Relaxed structures: Fe5Co2Pd

Biaxial strain was applied to Fe5Co2Pd in the (001) plane. Positive strain is tensile. The atoms and the rest of the lattice relaxed, so that the only stress is the imposed one.

Fe5Co2Pd (I-4m2), spin-polarized, relaxed in PBEsol (GPAW):
{"group": "I-4m2", "cell": {"a": 3.995, "c": 11.733}, "sites": [["Co", "4f", 0, 0.5, 0.6338], ["Fe", "2a", 0, 0, 0], ["Fe", "4e", 0, 0, 0.2495], ["Fe", "4f", 0, 0.5, 0.1303], ["Pd", "2b", 0, 0, 0.5]]}

Fe5Co2Pd (I-4m2), +0.5% biaxial strain in the (001) plane, spin-polarized, relaxed in PBEsol (GPAW):
{"group": "I-4m2", "cell": {"a": 4.015, "c": 11.644}, "sites": [["Co", "4f", 0, 0.5, 0.6337], ["Fe", "2a", 0, 0, 0], ["Fe", "4e", 0, 0, 0.2496], ["Fe", "4f", 0, 0.5, 0.1302], ["Pd", "2b", 0, 0, 0.5]]}

Fe5Co2Pd (I-4m2), +1% biaxial strain in the (001) plane, spin-polarized, relaxed in PBEsol (GPAW):
{"group": "I-4m2", "cell": {"a": 4.035, "c": 11.557}, "sites": [["Co", "4f", 0, 0.5, 0.6335], ["Fe", "2a", 0, 0, 0], ["Fe", "4e", 0, 0, 0.2496], ["Fe", "4f", 0, 0.5, 0.13], ["Pd", "2b", 0, 0, 0.5]]}

Fe5Co2Pd (I-4m2), +1.5% biaxial strain in the (001) plane, spin-polarized, relaxed in PBEsol (GPAW):
{"group": "I-4m2", "cell": {"a": 4.055, "c": 11.476}, "sites": [["Co", "4f", 0, 0.5, 0.6333], ["Fe", "2a", 0, 0, 0], ["Fe", "4e", 0, 0, 0.2497], ["Fe", "4f", 0, 0.5, 0.1298], ["Pd", "2b", 0, 0, 0.5]]}

Fe5Co2Pd (I-4m2), +1.5% biaxial strain in the (001) plane, other dimensions held, spin-polarized, relaxed in PBEsol (GPAW):
{"group": "I-4m2", "cell": {"a": 4.055, "c": 11.733}, "sites": [["Co", "4f", 0, 0.5, 0.6337], ["Fe", "2a", 0, 0, 0], ["Fe", "4e", 0, 0, 0.2495], ["Fe", "4f", 0, 0.5, 0.13], ["Pd", "2b", 0, 0, 0.5]]}
